Relaxed structures: MnGeO4

Shear strain was applied to MnGeO4 between [001] and [010]. The strain is the decrease of the right angle between them, in hundredths of a radian. Indices refer to the conventional cell of the ordered crystal (Cmmm). Only the atoms relaxed in the strained cells.

MnGeO4 (Cmmm), +1.5% shear strain between [001] and [010], spin-polarized, relaxed in PBE (VASP):
{"group": "C2/m", "cell": {"a": 6.348, "b": 6.305, "c": 2.892, "beta": 90.86}, "sites": [["Ge", "2a", 0, 0, 0], ["Mn", "2d", 0, 0.5, 0.5], ["O", "4h", 0, 0.1935, 0.5], ["O", "4i", 0.1923, 0.5, 0.0033]]}

MnGeO4 (Cmmm), +3% shear strain between [001] and [010], spin-polarized, relaxed in PBE (VASP):
{"group": "C2/m", "cell": {"a": 6.348, "b": 6.305, "c": 2.892, "beta": 91.72}, "sites": [["Ge", "2a", 0, 0, 0], ["Mn", "2d", 0, 0.5, 0.5], ["O", "4h", 0, 0.1935, 0.5], ["O", "4i", 0.1923, 0.5, 0.0066]]}

MnGeO4 (Cmmm), +4.5% shear strain between [001] and [010], spin-polarized, relaxed in PBE (VASP):
{"group": "C2/m", "cell": {"a": 6.349, "b": 6.305, "c": 2.892, "beta": 92.58}, "sites": [["Ge", "2a", 0, 0, 0], ["Mn", "2d", 0, 0.5, 0.5], ["O", "4h", 0, 0.1936, 0.5], ["O", "4i", 0.1924, 0.5, 0.0099]]}
